Relaxed structures: MoSe2

Biaxial strain was applied to a sheet of MoSe2 in its plane. Positive strain is tensile. Only the atoms relaxed in the strained cells.

A sheet of MoSe2, relaxed in r2SCAN (VASP):
3
Lattice="3.3195 0 0 -1.6597 2.8747 0 0 0 16.3483" pbc="T T F"
Se 1.66 0.958 6.519
Mo 0 1.916 8.174
Se 1.66 0.958 9.829

A sheet of MoSe2, relaxed in LAK (VASP):
3
Lattice="3.3592 0 0 -1.6796 2.9092 0 0 0 16.3483" pbc="T T F"
Se 1.68 0.97 6.512
Mo 0 1.939 8.174
Se 1.68 0.97 9.836

A sheet of MoSe2, -2% biaxial strain in its plane, relaxed in r2SCAN (VASP):
3
Lattice="3.2534 0 0 -1.6267 2.8175 0 0 0 16.3483" pbc="T T F"
Se 1.627 0.939 6.496
Mo 0 1.878 8.174
Se 1.627 0.939 9.852

A sheet of MoSe2, -2% biaxial strain in its plane, relaxed in PBEsol (Quantum ESPRESSO):
3
Lattice="3.1998 0 0 -1.5999 2.7711 0 0 0 16.3483" pbc="T T F"
Se 1.6 0.924 6.486
Mo 0 1.847 8.174
Se 1.6 0.924 9.862

A sheet of MoSe2, -2% biaxial strain in its plane, relaxed in LDA (GPAW):
3
Lattice="3.1773 0 0 -1.5887 2.7516 0 0 0 16.3483" pbc="T T F"
Se 1.589 0.917 6.495
Mo 0 1.834 8.174
Se 1.589 0.917 9.853

A sheet of MoSe2, -2% biaxial strain in its plane, relaxed in LAK (VASP):
3
Lattice="3.292 0 0 -1.646 2.851 0 0 0 16.3483" pbc="T T F"
Se 1.646 0.95 6.49
Mo 0 1.901 8.174
Se 1.646 0.95 9.859

A sheet of MoSe2, -1% biaxial strain in its plane, relaxed in r2SCAN (VASP):
3
Lattice="3.2866 0 0 -1.6433 2.8462 0 0 0 16.3483" pbc="T T F"
Se 1.643 0.949 6.508
Mo 0 1.897 8.174
Se 1.643 0.949 9.841

A sheet of MoSe2, -1% biaxial strain in its plane, relaxed in LDA (GPAW):
3
Lattice="3.2097 0 0 -1.6049 2.7797 0 0 0 16.3483" pbc="T T F"
Se 1.605 0.927 6.507
Mo 0 1.853 8.174
Se 1.605 0.927 9.841

A sheet of MoSe2, -1% biaxial strain in its plane, relaxed in LAK (VASP):
3
Lattice="3.3256 0 0 -1.6628 2.8801 0 0 0 16.3483" pbc="T T F"
Se 1.663 0.96 6.501
Mo 0 1.92 8.174
Se 1.663 0.96 9.847

A sheet of MoSe2, +1% biaxial strain in its plane, relaxed in r2SCAN (VASP):
3
Lattice="3.3529 0 0 -1.6765 2.9037 0 0 0 16.3483" pbc="T T F"
Se 1.676 0.968 6.53
Mo 0 1.936 8.174
Se 1.676 0.968 9.818

A sheet of MoSe2, +1% biaxial strain in its plane, relaxed in LDA (GPAW):
3
Lattice="3.2746 0 0 -1.6373 2.8359 0 0 0 16.3483" pbc="T T F"
Se 1.637 0.945 6.531
Mo 0 1.891 8.174
Se 1.637 0.945 9.817

A sheet of MoSe2, +1% biaxial strain in its plane, relaxed in LAK (VASP):
3
Lattice="3.3928 0 0 -1.6964 2.9382 0 0 0 16.3483" pbc="T T F"
Se 1.696 0.979 6.523
Mo 0 1.959 8.174
Se 1.696 0.979 9.826

A sheet of MoSe2, +2% biaxial strain in its plane, relaxed in r2SCAN (VASP):
3
Lattice="3.3861 0 0 -1.6931 2.9325 0 0 0 16.3483" pbc="T T F"
Se 1.693 0.977 6.541
Mo 0 1.955 8.174
Se 1.693 0.977 9.808

A sheet of MoSe2, +2% biaxial strain in its plane, relaxed in LDA (GPAW):
3
Lattice="3.307 0 0 -1.6535 2.8639 0 0 0 16.3483" pbc="T T F"
Se 1.653 0.955 6.543
Mo 0 1.909 8.174
Se 1.653 0.955 9.805

A sheet of MoSe2, +2% biaxial strain in its plane, relaxed in LAK (VASP):
3
Lattice="3.4264 0 0 -1.7132 2.9673 0 0 0 16.3483" pbc="T T F"
Se 1.713 0.989 6.533
Mo 0 1.978 8.174
Se 1.713 0.989 9.816
